Relaxed structures: Re2MoO9

In Re2MoO9, one O atom in 18 (site 3 of 4) was replaced by N, P or Br. All runs used one cell of 24 atoms, in which the atoms and the lattice relaxed.

N substituting for O (site 3 of 4) in Re2MoO9 (Cmmm), 1 in 18, relaxed in PBE (Quantum ESPRESSO):
{"group": "Cmmm", "cell": {"a": 7.375, "b": 12.89, "c": 7.595}, "sites": [["Mo", "4l", 0, 0.5, 0.2549], ["N", "2c", 0, 0.5, 0.5], ["O", "2b", 0, 0.5, 0], ["O", "4e", 0.25, 0.25, 0], ["O", "4f", 0.25, 0.25, 0.5], ["O", "8n", 0, 0.2148, 0.2497], ["O", "16r", 0.1798, 0.3888, 0.2501], ["Re", "8m", 0.25, 0.25, 0.2498]]}

P substituting for O (site 3 of 4) in Re2MoO9 (Cmmm), 1 in 18, relaxed in PBE (Quantum ESPRESSO):
{"group": "Cmmm", "cell": {"a": 7.361, "b": 12.913, "c": 7.951}, "sites": [["Mo", "4l", 0, 0.5, 0.2295], ["O", "2b", 0, 0.5, 0], ["O", "4e", 0.25, 0.25, 0], ["O", "4f", 0.25, 0.25, 0.5], ["O", "8n", 0, 0.2154, 0.2496], ["O", "16r", 0.1808, 0.3884, 0.239], ["P", "2c", 0, 0.5, 0.5], ["Re", "8m", 0.25, 0.25, 0.2473]]}

Br substituting for O (site 3 of 4) in Re2MoO9 (Cmmm), 1 in 18, relaxed in PBE (Quantum ESPRESSO):
{"group": "Cmmm", "cell": {"a": 7.351, "b": 12.838, "c": 8.063}, "sites": [["Br", "2c", 0, 0.5, 0.5], ["Mo", "4l", 0, 0.5, 0.2186], ["O", "2b", 0, 0.5, 0], ["O", "4e", 0.25, 0.25, 0], ["O", "4f", 0.25, 0.25, 0.5], ["O", "8n", 0, 0.2153, 0.2505], ["O", "16r", 0.18, 0.3902, 0.2338], ["Re", "8m", 0.25, 0.25, 0.2466]]}
